Computed properties of Sn7Si3 (R3m)

This crystal was derived from Ge7Si3 (R3m; itself made from Ge by substitution) by replacing Ge by Sn.

Method
VASP relaxed the cell in PBEsol, with PBE PAW potentials (Si, Sn_d), a 520 eV cutoff, Gaussian smearing of 0.1 eV. A copy was also relaxed with the machine-learned potential SevenNet-l3i5.

Computing times, on virtual CPUs of a shared server
Method | k-points | One run
PBEsol (VASP) | 9×9×9 | 3.2 min on 8 CPUs
r2SCAN (VASP) | 9×9×9 | 6.2 min on 6 CPUs
SevenNet-l3i5 | n/a | under 1 s on 1 CPU
One run is the wall time to compute the 10-atom cell from scratch, at fixed geometry with those k-points, plus any analysis of its bands, orbitals and charges, which differs between methods.

Structure
The crystal is trigonal (R3m). Its primitive cell in extended XYZ format, in Å:
10
Lattice="-2.1934 3.7991 0 4.3868 0 0 2.1934 -1.2664 -17.9792" pbc="T T T"
Si 2.193 1.266 -17.026
Si 2.193 1.266 -14.676
Si 4.387 0 -2.458
Sn 0 2.533 -17.83
Sn 4.387 0 -13.878
Sn 4.387 0 -11.055
Sn 0 2.533 -9.967
Sn 0 2.533 -7.164
Sn 2.193 1.266 -6.076
Sn 2.193 1.266 -3.251

Properties
Property | PBEsol | SevenNet-l3i5
Formation energy (eV/atom) | 0.106 | 0.113
Volume per atom (Å³) | 29.96 | 31.19
Bulk modulus (GPa) | n/a | 42

It has no band gap in PBEsol. The tight-binding model GFN1-xTB disagrees on the bulk modulus, giving 61 GPa.

Stability
At 0 K, SevenNet-l3i5 finds no imaginary vibration in a supercell of 40 atoms. In PBEsol it is unstable against its elements.